Ti3TeSe (Cmcm)

Ti3TeSe was modelled from V3Te2 (I4/mmm) by replacing 50% of the Te by Se in an ordered pattern, then replacing V by Ti.

We optimised the atoms and lattice with plane-wave r2SCAN+D3(BJ) in VASP, keeping the symmetry. For comparison we relaxed it with rev-vdW-DF2 (VASP).

Computing times, on virtual CPUs of a shared Intel Xeon server
Method | k-points | One run
r2SCAN+D3(BJ) (VASP) | 7×7×7 | not given
r2SCAN+D3(BJ) (GPAW) | 7×7×7 | 9.6 min on 8 CPUs
rev-vdW-DF2 (VASP) | 7×7×7 | not given
OFR2 (VASP) | 7×7×7 | not given
One run is the wall time to compute the 10-atom cell from scratch, at fixed geometry with those k-points, plus any analysis of its bands, orbitals and charges, which differs between methods.

The density of states is a broadened average over interpolated bands, and can be 20% or more from the value at the Fermi level itself.

The crystal is orthorhombic (Cmcm). Its primitive cell in POSCAR format:
Ti3TeSe
1.0
-3.4254 3.4254 0
-3.4133 -3.4133 0
1.7067 1.7067 8.7006
Ti Se Te
6 2 2
Direct
0 0.9976 0.9952
0.5 0.5024 0.0048
0 0.4089 0.8178
0.5 0.9095 0.819
0.5 0.0911 0.1822
0 0.5905 0.181
0 0.1471 0.2943
0.5 0.3529 0.7057
0.5 0.6683 0.3367
0 0.8317 0.6633

Property | Method and value
Formation energy (eV/atom) | r2SCAN+D3(BJ) gives −0.842, rev-vdW-DF2 gives −0.747
Volume per atom (Å³) | r2SCAN+D3(BJ) gives 20.35, rev-vdW-DF2 gives 20.48
Density of states at E_F (states/eV per atom) | r2SCAN+D3(BJ) gives 0.62, rev-vdW-DF2 gives 0.74

It has no band gap in r2SCAN+D3(BJ), and the states at the Fermi level are mainly Ti d. With 9×9×9 k-points in place of 7×7×7, r2SCAN+D3(BJ) gives a density of states at E_F of 0.55 states/eV per atom.